Relaxed structures: GeO2

Biaxial strain was applied to GeO2 in the (001) plane. Positive strain is tensile. The atoms and the rest of the lattice relaxed, so that the only stress is the imposed one.

GeO2 (Pccn), unstable to distortion according to a learned potential, relaxed in PBE (CP2K):
{"group": "Pccn", "cell": {"a": 5.021, "b": 8.765, "c": 9.118}, "sites": [["Ge", "8e", 0.1511, 0.0629, 0.1601], ["O", "4a", 0, 0, 0], ["O", "4c", 0.25, 0.25, 0.1234], ["O", "8e", 0.074, 0.5607, 0.19]]}

GeO2 (Pccn), +1.5% biaxial strain in the (001) plane, relaxed in r2SCAN (VASP):
{"group": "Pccn", "cell": {"a": 5.046, "b": 8.904, "c": 8.651}, "sites": [["Ge", "8e", 0.1653, 0.0637, 0.161], ["O", "4a", 0, 0, 0], ["O", "4c", 0.25, 0.25, 0.1344], ["O", "8e", 0.0502, 0.5477, 0.1807]]}

GeO2 (Pccn), +1.5% biaxial strain in the (001) plane, relaxed in PBEsol (GPAW):
{"group": "Pccn", "cell": {"a": 5.063, "b": 8.973, "c": 8.708}, "sites": [["Ge", "8e", 0.1675, 0.0636, 0.1616], ["O", "4a", 0, 0, 0], ["O", "4c", 0.25, 0.25, 0.127], ["O", "8e", 0.0461, 0.5495, 0.1774]]}

GeO2 (Pccn), +3% biaxial strain in the (001) plane, relaxed in r2SCAN (VASP):
{"group": "Pccn", "cell": {"a": 5.121, "b": 9.036, "c": 8.478}, "sites": [["Ge", "8e", 0.1699, 0.0643, 0.1619], ["O", "4a", 0, 0, 0], ["O", "4c", 0.25, 0.25, 0.1392], ["O", "8e", 0.0453, 0.5432, 0.1778]]}

GeO2 (Pccn), +3% biaxial strain in the (001) plane, relaxed in PBEsol (GPAW):
{"group": "Pccn", "cell": {"a": 5.137, "b": 9.106, "c": 8.543}, "sites": [["Ge", "8e", 0.1701, 0.0643, 0.1629], ["O", "4a", 0, 0, 0], ["O", "4c", 0.25, 0.25, 0.1337], ["O", "8e", 0.0441, 0.5454, 0.1747]]}

GeO2 (Pccn), +4.5% biaxial strain in the (001) plane, relaxed in r2SCAN (VASP):
{"group": "Pccn", "cell": {"a": 5.195, "b": 9.167, "c": 8.355}, "sites": [["Ge", "8e", 0.1699, 0.0652, 0.1635], ["O", "4a", 0, 0, 0], ["O", "4c", 0.25, 0.25, 0.146], ["O", "8e", 0.0474, 0.5404, 0.1765]]}

GeO2 (Pccn), +4.5% biaxial strain in the (001) plane, relaxed in PBEsol (GPAW):
{"group": "Pccn", "cell": {"a": 5.212, "b": 9.238, "c": 8.411}, "sites": [["Ge", "8e", 0.1709, 0.0651, 0.1644], ["O", "4a", 0, 0, 0], ["O", "4c", 0.25, 0.25, 0.1412], ["O", "8e", 0.0449, 0.5422, 0.1731]]}

GeO2 (Pccn), +4.5% biaxial strain in the (001) plane, relaxed in PBE (CP2K):
{"group": "Pccn", "cell": {"a": 5.247, "b": 9.161, "c": 8.612}, "sites": [["Ge", "8e", 0.1623, 0.0648, 0.1637], ["O", "4a", 0, 0, 0], ["O", "4c", 0.25, 0.25, 0.1385], ["O", "8e", 0.0588, 0.5467, 0.1796]]}

GeO2 (Pccn), +4.5% biaxial strain in the (001) plane, other dimensions held, relaxed in r2SCAN (VASP):
{"group": "Pccn", "cell": {"a": 5.195, "b": 9.167, "c": 8.838}, "sites": [["Ge", "8e", 0.1555, 0.0657, 0.1616], ["O", "4a", 0, 0, 0], ["O", "4c", 0.25, 0.25, 0.1449], ["O", "8e", 0.0685, 0.5438, 0.1895]]}

GeO2 (Pccn), +4.5% biaxial strain in the (001) plane, other dimensions held, relaxed in PBEsol (GPAW):
{"group": "Pccn", "cell": {"a": 5.212, "b": 9.238, "c": 8.914}, "sites": [["Ge", "8e", 0.1544, 0.0657, 0.1626], ["O", "4a", 0, 0, 0], ["O", "4c", 0.25, 0.25, 0.1435], ["O", "8e", 0.0696, 0.5468, 0.1871]]}
